Monoclinic Nb3WPt4Si4 from first principles

This crystal was built from Nb3WPd4Si4 (Pm; itself made from NbPdSi by substitution) by replacing Pd by Pt.

We optimised the atoms and lattice with plane-wave PBEsol in VASP, keeping the symmetry. For comparison we relaxed it with the machine-learned potential MACE-MPA-0.

Computing times, on virtual CPUs of a shared server
Method | k-points | One run
PBEsol (VASP) | 5×9×5 | not given
rSCAN (Quantum ESPRESSO) | 5×9×5 | 13 min on 16 CPUs
MACE-MPA-0 | n/a | under 1 s on 1 CPU
One run is the wall time to compute the 12-atom cell from scratch, at fixed geometry with those k-points, plus any analysis of its bands, orbitals and charges, which differs between methods.

The density of states is a broadened average over interpolated bands, and can be 20% or more from the value at the Fermi level itself.

data_Nb3WPt4Si4
_symmetry_space_group_name_H-M 'Pm'
_symmetry_Int_Tables_number 6
_cell_length_a 6.348
_cell_length_b 3.824
_cell_length_c 7.334
_cell_angle_alpha 90
_cell_angle_beta 90.28
_cell_angle_gamma 90
loop_
_atom_site_label
_atom_site_fract_x
_atom_site_fract_y
_atom_site_fract_z
Si1 0.234 0 0.1262
Si2 0.7253 0 0.3731
Si3 0.7704 0.5 0.8782
Si4 0.2693 0.5 0.6242
Nb1 0.9735 0 0.6655
Nb2 0.0234 0.5 0.3331
Nb3 0.4746 0 0.8403
Pt1 0.8465 0 0.0688
Pt2 0.3474 0 0.4312
Pt3 0.6518 0.5 0.5697
Pt4 0.1546 0.5 0.9328
W1 0.5291 0.5 0.1568

Property | PBEsol | MACE-MPA-0
Formation energy (eV/atom) | −0.738 | −0.684
Volume per atom (Å³) | 14.84 | 15.02
Bulk modulus (GPa) | n/a | 268
Density of states within 0.4 eV of E_F (states/eV per atom) | 0.57 | n/a

It has no band gap in PBEsol, and the states at the Fermi level are mainly Nb d and Pt d.

At 0 K, MACE-MPA-0 finds no imaginary vibration in a supercell of 48 atoms.